Relaxed structures: Cs2PdCl4

One point defect at a time was put into Cs2PdCl4: Cl vacancy; Pd vacancy; Cs vacancy. The perfect cell has 28 atoms. Its lattice was held, and the atoms relaxed.

Cs2PdCl4 (P4/mmm), relaxed in PBEsol (VASP):
{"group": "P4/mmm", "cell": {"a": 7.38, "c": 4.619}, "sites": [["Cl", "4j", 0.2199, 0.2199, 0], ["Cs", "2e", 0, 0.5, 0.5], ["Pd", "1a", 0, 0, 0]]}

A neutral Cl vacancy in Cs2PdCl4 (P4/mmm), 28-atom cell, spin-polarized, relaxed in PBEsol (VASP):
{"group": "Imm2", "cell": {"a": 10.437, "b": 18.477, "c": 10.437}, "sites": [["Cl", "2a", 0, 0, 0.7512], ["Cl", "2b", 0, 0.5, 0.2135], ["Cl", "2b", 0, 0.5, 0.7739], ["Cl", "4c", 0.2202, 0.5, 0.9944], ["Cl", "4c", 0.2203, 0, 0.012], ["Cl", "4d", 0, 0.2491, 0.2233], ["Cl", "4d", 0, 0.2496, 0.7834], ["Cl", "8e", 0.2199, 0.2512, 0.0032], ["Cs", "8e", 0.244, 0.3723, 0.7489], ["Cs", "8e", 0.2474, 0.1217, 0.7561], ["Pd", "2a", 0, 0, 0.9816], ["Pd", "2b", 0, 0.5, 0.9936], ["Pd", "4d", 0, 0.2501, 0.0035]]}

A neutral Pd vacancy in Cs2PdCl4 (P4/mmm), 28-atom cell, spin-polarized, relaxed in PBEsol (VASP):
{"group": "I4/mmm", "cell": {"a": 10.437, "c": 18.477}, "sites": [["Cl", "8i", 0, 0.2514, 0], ["Cl", "8j", 0, 0.2183, 0.5], ["Cl", "16n", 0, 0.2188, 0.2561], ["Cs", "16m", 0.2412, 0.2412, 0.121], ["Pd", "2b", 0, 0, 0.5], ["Pd", "4e", 0, 0, 0.2569]]}

A neutral Cs vacancy in Cs2PdCl4 (P4/mmm), 28-atom cell, spin-polarized, relaxed in PBEsol (VASP):
{"group": "Fmmm", "cell": {"a": 14.76, "b": 14.76, "c": 18.477}, "sites": [["Cl", "32p", 0.1351, 0.1102, 0.3735], ["Cl", "32p", 0.1466, 0.1092, 0.127], ["Cs", "4b", 0, 0, 0.5], ["Cs", "8e", 0.25, 0.25, 0], ["Cs", "8f", 0.25, 0.25, 0.25], ["Cs", "8i", 0, 0, 0.2415], ["Pd", "16n", 0.2444, 0, 0.3729]]}
